Relaxed structures: ZrMoN2

In ZrMoN2, every Mo atom was replaced by Ti, Ru or W. Each began in the structure of ZrMoN2, and the atoms and the lattice relaxed within its symmetry.

ZrRuN2 (R-3m), relaxed in PBE (Quantum ESPRESSO):
{"group": "R-3m", "cell": {"a": 3.316, "c": 13.451}, "sites": [["N", "6c", 0, 0, 0.2564], ["Ru", "3a", 0, 0, 0], ["Zr", "3b", 0, 0, 0.5]]}

ZrTiN2 (R-3m), held on the lattice of ZrMoN2, relaxed in PBE (Quantum ESPRESSO):
{"group": "R-3m", "cell": {"a": 3.195, "c": 15.025}, "sites": [["N", "6c", 0, 0, 0.2548], ["Ti", "3a", 0, 0, 0], ["Zr", "3b", 0, 0, 0.5]]}
